Relaxed structures: Ta3Nb4N7

The amount of Bi in Ta3Nb4N7 was varied, by putting it in place of one Nb atom (site 2 of 4) in cells of 56 and 14 atoms. In each cell the atoms and the lattice relaxed.

Ta3Nb4N7 (P3m1), relaxed in PBEsol (our DFT code):
{"group": "P3m1", "cell": {"a": 2.931, "c": 20.045}, "sites": [["N", "1c", "2/3", "1/3", 0.1429], ["N", "1c", "2/3", "1/3", 0.2856], ["N", "1c", "2/3", "1/3", 0.4289], ["N", "1c", "2/3", "1/3", 0.5714], ["N", "1c", "2/3", "1/3", 0.7139], ["N", "1c", "2/3", "1/3", 0.8577], ["N", "1c", "2/3", "1/3", 0.9997], ["Nb", "1a", 0, 0, 0.0716], ["Nb", "1a", 0, 0, 0.2143], ["Nb", "1a", 0, 0, 0.3569], ["Nb", "1a", 0, 0, 0.7858], ["Ta", "1a", 0, 0, 0.4998], ["Ta", "1a", 0, 0, 0.6429], ["Ta", "1a", 0, 0, 0.9287]]}

Ta3Nb4N7 (P3m1), relaxed in vdW-DF3-opt1 (Quantum ESPRESSO):
{"group": "P3m1", "cell": {"a": 2.939, "c": 20.124}, "sites": [["N", "1c", "2/3", "1/3", 0.1429], ["N", "1c", "2/3", "1/3", 0.2857], ["N", "1c", "2/3", "1/3", 0.429], ["N", "1c", "2/3", "1/3", 0.5714], ["N", "1c", "2/3", "1/3", 0.7138], ["N", "1c", "2/3", "1/3", 0.8577], ["N", "1c", "2/3", "1/3", 0.9996], ["Nb", "1a", 0, 0, 0.0716], ["Nb", "1a", 0, 0, 0.2143], ["Nb", "1a", 0, 0, 0.3569], ["Nb", "1a", 0, 0, 0.7858], ["Ta", "1a", 0, 0, 0.4998], ["Ta", "1a", 0, 0, 0.6429], ["Ta", "1a", 0, 0, 0.9287]]}

Ta3Nb4N7 (P3m1), relaxed in LDA (GPAW):
{"group": "P3m1", "cell": {"a": 2.908, "c": 19.864}, "sites": [["N", "1c", "2/3", "1/3", 0.1429], ["N", "1c", "2/3", "1/3", 0.2855], ["N", "1c", "2/3", "1/3", 0.4285], ["N", "1c", "2/3", "1/3", 0.5713], ["N", "1c", "2/3", "1/3", 0.7141], ["N", "1c", "2/3", "1/3", 0.8576], ["N", "1c", "2/3", "1/3", 0], ["Nb", "1a", 0, 0, 0.0717], ["Nb", "1a", 0, 0, 0.2142], ["Nb", "1a", 0, 0, 0.3567], ["Nb", "1a", 0, 0, 0.7859], ["Ta", "1a", 0, 0, 0.4996], ["Ta", "1a", 0, 0, 0.643], ["Ta", "1a", 0, 0, 0.9288]]}

Ta3Nb4N7 (P3m1), relaxed in r2SCAN+SOC (our DFT code):
{"group": "P3m1", "cell": {"a": 2.945, "c": 20.159}, "sites": [["N", "1c", "2/3", "1/3", 0.1428], ["N", "1c", "2/3", "1/3", 0.2858], ["N", "1c", "2/3", "1/3", 0.4293], ["N", "1c", "2/3", "1/3", 0.5714], ["N", "1c", "2/3", "1/3", 0.7136], ["N", "1c", "2/3", "1/3", 0.8577], ["N", "1c", "2/3", "1/3", 0.9993], ["Nb", "1a", 0, 0, 0.0715], ["Nb", "1a", 0, 0, 0.2143], ["Nb", "1a", 0, 0, 0.3571], ["Nb", "1a", 0, 0, 0.7857], ["Ta", "1a", 0, 0, 0.5], ["Ta", "1a", 0, 0, 0.6429], ["Ta", "1a", 0, 0, 0.9286]]}

Ta3Nb4N7 (P3m1), relaxed in HSE06 (our DFT code):
{"group": "P3m1", "cell": {"a": 2.932, "c": 20.054}, "sites": [["N", "1c", "2/3", "1/3", 0.1429], ["N", "1c", "2/3", "1/3", 0.2856], ["N", "1c", "2/3", "1/3", 0.4287], ["N", "1c", "2/3", "1/3", 0.5713], ["N", "1c", "2/3", "1/3", 0.714], ["N", "1c", "2/3", "1/3", 0.8576], ["N", "1c", "2/3", "1/3", 0.9999], ["Nb", "1a", 0, 0, 0.0717], ["Nb", "1a", 0, 0, 0.2142], ["Nb", "1a", 0, 0, 0.3567], ["Nb", "1a", 0, 0, 0.7859], ["Ta", "1a", 0, 0, 0.4997], ["Ta", "1a", 0, 0, 0.643], ["Ta", "1a", 0, 0, 0.9288]]}

Bi substituting for Nb (site 2 of 4) in Ta3Nb4N7 (P3m1), 6.25% Bi, relaxed in r2SCAN (our DFT code):
{"group": "P3m1", "cell": {"a": 5.913, "c": 20.303}, "sites": [["Bi", "1a", 0, 0, 0.2143], ["N", "1b", "1/3", "2/3", 0.1439], ["N", "1b", "1/3", "2/3", 0.2848], ["N", "1b", "1/3", "2/3", 0.432], ["N", "1b", "1/3", "2/3", 0.5728], ["N", "1b", "1/3", "2/3", 0.7136], ["N", "1b", "1/3", "2/3", 0.8564], ["N", "1b", "1/3", "2/3", 0.9966], ["N", "3d", 0.3333, 0.1666, 0.5727], ["N", "3d", 0.3333, 0.1666, 0.8565], ["N", "3d", 0.3334, 0.1667, 0.7136], ["N", "3d", 0.3345, 0.1673, 0.9967], ["N", "3d", 0.3345, 0.1673, 0.4319], ["N", "3d", 0.3523, 0.1761, 0.2936], ["N", "3d", 0.3523, 0.1761, 0.135], ["Nb", "1a", 0, 0, 0.0681], ["Nb", "1a", 0, 0, 0.3605], ["Nb", "1a", 0, 0, 0.7852], ["Nb", "3d", 0.5, 0, 0.2143], ["Nb", "3d", 0.5, 0, 0.7851], ["Nb", "3d", 0.5015, 0.003, 0.3597], ["Nb", "3d", 0.5015, 0.003, 0.0688], ["Ta", "1a", 0, 0, 0.5016], ["Ta", "1a", 0, 0, 0.6435], ["Ta", "1a", 0, 0, 0.927], ["Ta", "3d", 0.0005, 0.5003, 0.9269], ["Ta", "3d", 0.0005, 0.5003, 0.5016], ["Ta", "3d", 0.5, 0, 0.6435]]}

Bi substituting for Nb (site 2 of 4) in Ta3Nb4N7 (P3m1), 6.25% Bi, relaxed in PBEsol (our DFT code):
{"group": "P3m1", "cell": {"a": 5.883, "c": 20.175}, "sites": [["Bi", "1a", 0, 0, 0.2142], ["N", "1b", "1/3", "2/3", 0.1436], ["N", "1b", "1/3", "2/3", 0.2849], ["N", "1b", "1/3", "2/3", 0.4316], ["N", "1b", "1/3", "2/3", 0.5726], ["N", "1b", "1/3", "2/3", 0.7138], ["N", "1b", "1/3", "2/3", 0.8565], ["N", "1b", "1/3", "2/3", 0.997], ["N", "3d", 0.3331, 0.1666, 0.8566], ["N", "3d", 0.3332, 0.1666, 0.5725], ["N", "3d", 0.3334, 0.1667, 0.7138], ["N", "3d", 0.3343, 0.1671, 0.9971], ["N", "3d", 0.3343, 0.1671, 0.4314], ["N", "3d", 0.3531, 0.1766, 0.2934], ["N", "3d", 0.3532, 0.1766, 0.1352], ["Nb", "1a", 0, 0, 0.0683], ["Nb", "1a", 0, 0, 0.3602], ["Nb", "1a", 0, 0, 0.7853], ["Nb", "3d", 0.5, 0, 0.7852], ["Nb", "3d", 0.5, 0.0001, 0.2142], ["Nb", "3d", 0.5013, 0.0025, 0.069], ["Nb", "3d", 0.5013, 0.0026, 0.3595], ["Ta", "1a", 0, 0, 0.5014], ["Ta", "1a", 0, 0, 0.6435], ["Ta", "1a", 0, 0, 0.9271], ["Ta", "3d", 0.0005, 0.5003, 0.927], ["Ta", "3d", 0.0005, 0.5003, 0.5015], ["Ta", "3d", 0.5, 0, 0.6435]]}

Bi substituting for Nb (site 2 of 4) in Ta3Nb4N7 (P3m1), 6.25% Bi, relaxed in r2SCAN+SOC (our DFT code):
{"group": "P3m1", "cell": {"a": 5.912, "c": 20.299}, "sites": [["Bi", "1a", 0, 0, 0.2143], ["N", "1b", "1/3", "2/3", 0.1439], ["N", "1b", "1/3", "2/3", 0.2847], ["N", "1b", "1/3", "2/3", 0.432], ["N", "1b", "1/3", "2/3", 0.5727], ["N", "1b", "1/3", "2/3", 0.7136], ["N", "1b", "1/3", "2/3", 0.8564], ["N", "1b", "1/3", "2/3", 0.9966], ["N", "3d", 0.3332, 0.1666, 0.8565], ["N", "3d", 0.3332, 0.1666, 0.5727], ["N", "3d", 0.3333, 0.1667, 0.7136], ["N", "3d", 0.3344, 0.1672, 0.9967], ["N", "3d", 0.3344, 0.1672, 0.4319], ["N", "3d", 0.353, 0.1765, 0.2938], ["N", "3d", 0.353, 0.1765, 0.1348], ["Nb", "1a", 0, 0, 0.0681], ["Nb", "1a", 0, 0, 0.3605], ["Nb", "1a", 0, 0, 0.7851], ["Nb", "3d", 0.5, 0, 0.7851], ["Nb", "3d", 0.5001, 0.0002, 0.2143], ["Nb", "3d", 0.5015, 0.003, 0.3598], ["Nb", "3d", 0.5015, 0.003, 0.0688], ["Ta", "1a", 0, 0, 0.5016], ["Ta", "1a", 0, 0, 0.6435], ["Ta", "1a", 0, 0, 0.9269], ["Ta", "3d", 0.0005, 0.5003, 0.9269], ["Ta", "3d", 0.0005, 0.5003, 0.5017], ["Ta", "3d", 0.5, 0, 0.6435]]}

Bi substituting for Nb (site 2 of 4) in Ta3Nb4N7 (P3m1), 25% Bi, relaxed in r2SCAN (our DFT code):
14
Lattice="2.9949 0 0 -1.4974 2.5936 0 0 0 21.0107" pbc="T T T"
Nb 0 0 1.188
N 1.497 0.865 2.367
Bi 0 0 4.502
N 1.497 0.865 6.638
Nb 0 0 7.817
N 1.497 0.865 9.339
Ta 0 0 10.705
N 1.497 0.865 12.15
Ta 0 0 13.577
N 1.497 0.865 14.994
Nb 0 0 16.441
N 1.497 0.865 17.878
Ta 0 0 19.309
N 1.497 0.865 20.677

Bi substituting for Nb (site 2 of 4) in Ta3Nb4N7 (P3m1), 25% Bi, relaxed in PBEsol (our DFT code):
14
Lattice="2.979 0 0 -1.4895 2.5799 0 0 0 20.7264" pbc="T T T"
Nb 0 0 1.215
N 1.49 0.86 2.424
Bi 0 0 4.441
N 1.49 0.86 6.458
Nb 0 0 7.666
N 1.49 0.86 9.159
Ta 0 0 10.527
N 1.49 0.86 11.964
Ta 0 0 13.383
N 1.49 0.86 14.796
Nb 0 0 16.23
N 1.49 0.86 17.655
Ta 0 0 19.08
N 1.49 0.86 20.449

Bi substituting for Nb (site 2 of 4) in Ta3Nb4N7 (P3m1), 25% Bi, relaxed in vdW-DF3-opt1 (Quantum ESPRESSO):
14
Lattice="2.9891 0 0 -1.4945 2.5886 0 0 0 20.9385" pbc="T T T"
Nb 0 0 1.191
N 1.495 0.863 2.379
Bi 0 0 4.487
N 1.495 0.863 6.593
Nb 0 0 7.782
N 1.495 0.863 9.294
Ta 0 0 10.661
N 1.495 0.863 12.104
Ta 0 0 13.529
N 1.495 0.863 14.946
Nb 0 0 16.387
N 1.495 0.863 17.819
Ta 0 0 19.249
N 1.495 0.863 20.617

Bi substituting for Nb (site 2 of 4) in Ta3Nb4N7 (P3m1), 25% Bi, relaxed in LDA (GPAW):
14
Lattice="2.9554 0 0 -1.4777 2.5595 0 0 0 20.5446" pbc="T T T"
Nb 0 0 1.204
N 1.478 0.853 2.397
Bi 0 0 4.401
N 1.478 0.853 6.408
Nb 0 0 7.599
N 1.478 0.853 9.075
Ta 0 0 10.434
N 1.478 0.853 11.859
Ta 0 0 13.267
N 1.478 0.853 14.671
Nb 0 0 16.088
N 1.478 0.853 17.497
Ta 0 0 18.912
N 1.478 0.853 20.273

Bi substituting for Nb (site 2 of 4) in Ta3Nb4N7 (P3m1), 25% Bi, relaxed in r2SCAN+SOC (our DFT code):
14
Lattice="2.9959 0 0 -1.498 2.5946 0 0 0 21.035" pbc="T T T"
Nb 0 0 1.18
N 1.498 0.865 2.348
Bi 0 0 4.508
N 1.498 0.865 6.668
Nb 0 0 7.835
N 1.498 0.865 9.361
Ta 0 0 10.724
N 1.498 0.865 12.169
Ta 0 0 13.594
N 1.498 0.865 15.011
Nb 0 0 16.457
N 1.498 0.865 17.894
Ta 0 0 19.325
N 1.498 0.865 20.689
